Relaxed structures: MoSTe

Sheets with different numbers of (0001) layers were taken from layered MoSTe, stacked as in the bulk. Indices refer to the conventional cell of the ordered crystal (R3m). Each sheet stands free in vacuum, and its atoms and in-plane lattice relaxed.

MoSTe (R3m), relaxed in rVV10 (Quantum ESPRESSO):
{"group": "R3m", "cell": {"a": 3.414, "c": 19.628}, "sites": [["Mo", "3a", 0, 0, 0.0082], ["S", "3a", 0, 0, 0.7499], ["Te", "3a", 0, 0, 0.5759]]}

MoSTe (R3m), relaxed in LDA (GPAW):
{"group": "R3m", "cell": {"a": 3.294, "c": 18.93}, "sites": [["Mo", "3a", 0, 0, 0.0079], ["S", "3a", 0, 0, 0.7514], ["Te", "3a", 0, 0, 0.5746]]}

A sheet of MoSTe (R3m), 1 layer, relaxed in rVV10 (Quantum ESPRESSO):
3
Lattice="3.4056 0 0 -1.7028 2.9494 0 0 0 16.4069" pbc="T T F"
Te 0 1.966 6.494
Mo 0 0 8.43
S 0 1.966 9.912

A sheet of MoSTe (R3m), 1 layer, relaxed in LDA (GPAW):
3
Lattice="3.2853 0 0 -1.6427 2.8452 0 0 0 16.4069" pbc="T T F"
Te 0 1.897 6.536
Mo 0 0 8.419
S 0 1.897 9.881

A sheet of MoSTe (R3m), 2 layers, relaxed in rVV10 (Quantum ESPRESSO):
6
Lattice="3.4128 0 0 -1.7064 2.9556 0 0 0 22.9563" pbc="T T F"
Te 0 1.97 6.47
Mo 0 0 8.403
S 0 1.97 9.88
Te 1.706 0.985 13.073
Mo 0 1.97 15.011
S 1.706 0.985 16.484

A sheet of MoSTe (R3m), 2 layers, relaxed in LDA (GPAW):
6
Lattice="3.2893 0 0 -1.6447 2.8486 0 0 0 22.9563" pbc="T T F"
Te 0 1.899 6.635
Mo 0 0 8.516
S 0 1.899 9.981
Te 1.645 0.95 12.987
Mo 0 1.899 14.872
S 1.645 0.95 16.331
